Relaxed structures: W2MoGeSi5

Biaxial strain was applied to W2MoGeSi5 in the (100) plane. Positive strain is tensile. Indices refer to the conventional cell of the ordered crystal (Cm). The atoms and the rest of the lattice relaxed, so that the only stress is the imposed one.

W2MoGeSi5 (Cm), relaxed in r2SCAN (VASP):
{"group": "Cm", "cell": {"a": 12.06, "b": 4.569, "c": 4.549, "beta": 100.62}, "sites": [["Ge", "2a", 0.3886, 0.5, 0.4446], ["Mo", "2a", 0.1649, 0.5, 0.3329], ["Si", "2a", 0.0548, 0.5, 0.78], ["Si", "2a", 0.114, 0, 0.5553], ["Si", "2a", 0.2214, 0, 0.1155], ["Si", "2a", 0.2753, 0.5, 0.8836], ["Si", "2a", 0.4464, 0, 0.2163], ["W", "2a", 0.0022, 0, 0.0001], ["W", "2a", 0.3324, 0, 0.6717]]}

W2MoGeSi5 (Cm), +1% biaxial strain in the (100) plane, relaxed in r2SCAN (VASP):
{"group": "Cm", "cell": {"a": 12.024, "b": 4.615, "c": 4.595, "beta": 100.71}, "sites": [["Ge", "2a", 0.3886, 0.5, 0.4452], ["Mo", "2a", 0.1649, 0.5, 0.3329], ["Si", "2a", 0.0548, 0.5, 0.7809], ["Si", "2a", 0.114, 0, 0.5546], ["Si", "2a", 0.2214, 0, 0.1161], ["Si", "2a", 0.2755, 0.5, 0.883], ["Si", "2a", 0.4463, 0, 0.2155], ["W", "2a", 0.0021, 0, 0.0001], ["W", "2a", 0.3324, 0, 0.6718]]}

W2MoGeSi5 (Cm), +1% biaxial strain in the (100) plane, relaxed in PBEsol (GPAW):
{"group": "Cm", "cell": {"a": 12.012, "b": 4.602, "c": 4.598, "beta": 100.97}, "sites": [["Ge", "2a", 0.3885, 0.5, 0.4446], ["Mo", "2a", 0.165, 0.5, 0.3328], ["Si", "2a", 0.055, 0.5, 0.7801], ["Si", "2a", 0.1137, 0, 0.5548], ["Si", "2a", 0.2217, 0, 0.116], ["Si", "2a", 0.2754, 0.5, 0.8836], ["Si", "2a", 0.4463, 0, 0.2163], ["W", "2a", 0.002, 0, 0], ["W", "2a", 0.3325, 0, 0.6718]]}

W2MoGeSi5 (Cm), +2% biaxial strain in the (100) plane, relaxed in r2SCAN (VASP):
{"group": "Cm", "cell": {"a": 11.993, "b": 4.66, "c": 4.64, "beta": 100.8}, "sites": [["Ge", "2a", 0.3887, 0.5, 0.4458], ["Mo", "2a", 0.1648, 0.5, 0.3329], ["Si", "2a", 0.0548, 0.5, 0.7818], ["Si", "2a", 0.1139, 0, 0.5539], ["Si", "2a", 0.2215, 0, 0.1168], ["Si", "2a", 0.2756, 0.5, 0.8823], ["Si", "2a", 0.4462, 0, 0.2145], ["W", "2a", 0.0019, 0, 0.0001], ["W", "2a", 0.3324, 0, 0.6719]]}

W2MoGeSi5 (Cm), +2% biaxial strain in the (100) plane, relaxed in PBEsol (GPAW):
{"group": "Cm", "cell": {"a": 11.979, "b": 4.647, "c": 4.644, "beta": 101.07}, "sites": [["Ge", "2a", 0.3885, 0.5, 0.4452], ["Mo", "2a", 0.1649, 0.5, 0.3328], ["Si", "2a", 0.055, 0.5, 0.7809], ["Si", "2a", 0.1137, 0, 0.5542], ["Si", "2a", 0.2217, 0, 0.1165], ["Si", "2a", 0.2755, 0.5, 0.8829], ["Si", "2a", 0.4462, 0, 0.2155], ["W", "2a", 0.0018, 0, 0], ["W", "2a", 0.3325, 0, 0.6719]]}

W2MoGeSi5 (Cm), +3% biaxial strain in the (100) plane, relaxed in r2SCAN (VASP):
{"group": "Cm", "cell": {"a": 11.965, "b": 4.706, "c": 4.686, "beta": 100.9}, "sites": [["Ge", "2a", 0.3889, 0.5, 0.4464], ["Mo", "2a", 0.1648, 0.5, 0.3329], ["Si", "2a", 0.0549, 0.5, 0.7828], ["Si", "2a", 0.1139, 0, 0.5532], ["Si", "2a", 0.2215, 0, 0.1175], ["Si", "2a", 0.2757, 0.5, 0.8815], ["Si", "2a", 0.4461, 0, 0.2135], ["W", "2a", 0.0018, 0, 0.0001], ["W", "2a", 0.3325, 0, 0.6721]]}

W2MoGeSi5 (Cm), +3% biaxial strain in the (100) plane, relaxed in PBEsol (GPAW):
{"group": "Cm", "cell": {"a": 11.949, "b": 4.693, "c": 4.689, "beta": 101.17}, "sites": [["Ge", "2a", 0.3886, 0.5, 0.4457], ["Mo", "2a", 0.1649, 0.5, 0.3328], ["Si", "2a", 0.0551, 0.5, 0.7818], ["Si", "2a", 0.1137, 0, 0.5535], ["Si", "2a", 0.2217, 0, 0.1171], ["Si", "2a", 0.2756, 0.5, 0.8822], ["Si", "2a", 0.4461, 0, 0.2146], ["W", "2a", 0.0017, 0, 0], ["W", "2a", 0.3325, 0, 0.6721]]}

W2MoGeSi5 (Cm), +3% biaxial strain in the (100) plane, other dimensions held, relaxed in r2SCAN (VASP):
{"group": "Cm", "cell": {"a": 12.073, "b": 4.706, "c": 4.686, "beta": 100.93}, "sites": [["Ge", "2a", 0.3887, 0.5, 0.4465], ["Mo", "2a", 0.1648, 0.5, 0.3329], ["Si", "2a", 0.0546, 0.5, 0.7827], ["Si", "2a", 0.1141, 0, 0.5532], ["Si", "2a", 0.2213, 0, 0.1175], ["Si", "2a", 0.2758, 0.5, 0.8814], ["Si", "2a", 0.4464, 0, 0.2134], ["W", "2a", 0.002, 0, 0.0003], ["W", "2a", 0.3323, 0, 0.6722]]}

W2MoGeSi5 (Cm), +3% biaxial strain in the (100) plane, other dimensions held, relaxed in PBEsol (GPAW):
{"group": "Cm", "cell": {"a": 12.062, "b": 4.693, "c": 4.689, "beta": 101.19}, "sites": [["Ge", "2a", 0.3885, 0.5, 0.4458], ["Mo", "2a", 0.1649, 0.5, 0.3329], ["Si", "2a", 0.0548, 0.5, 0.7818], ["Si", "2a", 0.1139, 0, 0.5536], ["Si", "2a", 0.2215, 0, 0.1171], ["Si", "2a", 0.2757, 0.5, 0.8821], ["Si", "2a", 0.4464, 0, 0.2144], ["W", "2a", 0.0019, 0, 0.0002], ["W", "2a", 0.3324, 0, 0.6722]]}
